Relaxed structures: LiAu2Sb2

Hydrostatic pressure was applied to LiAu2Sb2. The atoms and the lattice relaxed at each pressure.

LiAu2Sb2 (I4/mmm), unstable to distortion according to a learned potential, relaxed in PBE (Quantum ESPRESSO) (doubtful):
{"group": "I4/mmm", "cell": {"a": 4.637, "c": 11.967}, "sites": [["Au", "4d", 0, 0.5, 0.25], ["Li", "2a", 0, 0, 0], ["Sb", "4e", 0, 0, 0.3808]]}

LiAu2Sb2 (I4/mmm), at 0.5 GPa, relaxed in PBE (Quantum ESPRESSO) (doubtful):
{"group": "I4/mmm", "cell": {"a": 4.594, "c": 12.048}, "sites": [["Au", "4d", 0, 0.5, 0.25], ["Li", "2a", 0, 0, 0], ["Sb", "4e", 0, 0, 0.382]]}

LiAu2Sb2 (I4/mmm), at 1 GPa, relaxed in PBE (Quantum ESPRESSO) (doubtful):
{"group": "I4/mmm", "cell": {"a": 4.548, "c": 12.146}, "sites": [["Au", "4d", 0, 0.5, 0.25], ["Li", "2a", 0, 0, 0], ["Sb", "4e", 0, 0, 0.3832]]}

LiAu2Sb2 (I4/mmm), at 1.5 GPa, relaxed in PBE (Quantum ESPRESSO) (doubtful):
{"group": "I4/mmm", "cell": {"a": 4.504, "c": 12.24}, "sites": [["Au", "4d", 0, 0.5, 0.25], ["Li", "2a", 0, 0, 0], ["Sb", "4e", 0, 0, 0.3844]]}

LiAu2Sb2 (I4/mmm), at 2 GPa, relaxed in PBE (Quantum ESPRESSO) (doubtful):
{"group": "I4/mmm", "cell": {"a": 4.345, "c": 12.833}, "sites": [["Au", "4d", 0, 0.5, 0.25], ["Li", "2a", 0, 0, 0], ["Sb", "4e", 0, 0, 0.3878]]}
